Relaxed structures: CaLaZn

In CaLaZn, every Zn atom was replaced by Mg, Ag or Cd. Each began in the structure of CaLaZn, and the atoms and the lattice relaxed within its symmetry.

CaLaZn (I4mm), relaxed in PBEsol (VASP):
{"group": "I4mm", "cell": {"a": 3.608, "c": 13.357}, "sites": [["Ca", "2a", 0, 0, 0.9998], ["La", "2a", 0, 0, 0.7284], ["Zn", "2a", 0, 0, 0.3644]]}

CaLaZn (I4mm), relaxed in rMS-RPBEl (VASP):
{"group": "I4mm", "cell": {"a": 3.696, "c": 13.774}, "sites": [["Ca", "2a", 0, 0, 0.0002], ["La", "2a", 0, 0, 0.7312], ["Zn", "2a", 0, 0, 0.3611]]}

CaLaZn (I4mm), relaxed in vdW-DF-cx (SIESTA):
{"group": "I4mm", "cell": {"a": 3.623, "c": 13.207}, "sites": [["Ca", "2a", 0, 0, 0.0012], ["La", "2a", 0, 0, 0.7257], ["Zn", "2a", 0, 0, 0.3657]]}

CaLaMg (I4mm), relaxed in r2SCAN (VASP):
{"group": "I4mm", "cell": {"a": 3.746, "c": 14.77}, "sites": [["Ca", "2a", 0, 0, 0.0129], ["La", "2a", 0, 0, 0.7153], ["Mg", "2a", 0, 0, 0.3644]]}

CaLaMg (I4mm), relaxed in rMS-RPBEl (VASP):
{"group": "I4mm", "cell": {"a": 3.769, "c": 14.921}, "sites": [["Ca", "2a", 0, 0, 0.0147], ["La", "2a", 0, 0, 0.7153], ["Mg", "2a", 0, 0, 0.3626]]}

CaLaAg (I4mm), relaxed in r2SCAN (VASP):
{"group": "I4mm", "cell": {"a": 3.732, "c": 13.617}, "sites": [["Ag", "2a", 0, 0, 0.3658], ["Ca", "2a", 0, 0, 0.9991], ["La", "2a", 0, 0, 0.7277]]}

CaLaAg (I4mm), relaxed in rMS-RPBEl (VASP):
{"group": "I4mm", "cell": {"a": 3.762, "c": 13.756}, "sites": [["Ag", "2a", 0, 0, 0.3628], ["Ca", "2a", 0, 0, 0.0002], ["La", "2a", 0, 0, 0.7296]]}

CaLaCd (I4mm), relaxed in r2SCAN (VASP):
{"group": "I4mm", "cell": {"a": 3.759, "c": 14.132}, "sites": [["Ca", "2a", 0, 0, 0.0036], ["Cd", "2a", 0, 0, 0.3669], ["La", "2a", 0, 0, 0.7221]]}

CaLaCd (I4mm), relaxed in rMS-RPBEl (VASP):
{"group": "I4mm", "cell": {"a": 3.802, "c": 14.144}, "sites": [["Ca", "2a", 0, 0, 0.0047], ["Cd", "2a", 0, 0, 0.3644], ["La", "2a", 0, 0, 0.7235]]}

CaLaCd (I4mm), relaxed in vdW-DF-cx (SIESTA):
{"group": "I4mm", "cell": {"a": 3.637, "c": 14.003}, "sites": [["Ca", "2a", 0, 0, 0.0074], ["Cd", "2a", 0, 0, 0.3679], ["La", "2a", 0, 0, 0.7173]]}

CaLaAg (I4mm), held on the lattice of CaLaZn, relaxed in PBEsol (VASP):
{"group": "I4mm", "cell": {"a": 3.608, "c": 13.357}, "sites": [["Ag", "2a", 0, 0, 0.3673], ["Ca", "2a", 0, 0, 0.0009], ["La", "2a", 0, 0, 0.7244]]}

CaLaAg (I4mm), held on the lattice of CaLaZn, relaxed in r2SCAN (VASP):
{"group": "I4mm", "cell": {"a": 3.666, "c": 13.697}, "sites": [["Ag", "2a", 0, 0, 0.3669], ["Ca", "2a", 0, 0, 0.9994], ["La", "2a", 0, 0, 0.7263]]}

CaLaAg (I4mm), held on the lattice of CaLaZn, relaxed in rMS-RPBEl (VASP):
{"group": "I4mm", "cell": {"a": 3.697, "c": 13.773}, "sites": [["Ag", "2a", 0, 0, 0.364], ["Ca", "2a", 0, 0, 0.0005], ["La", "2a", 0, 0, 0.7281]]}
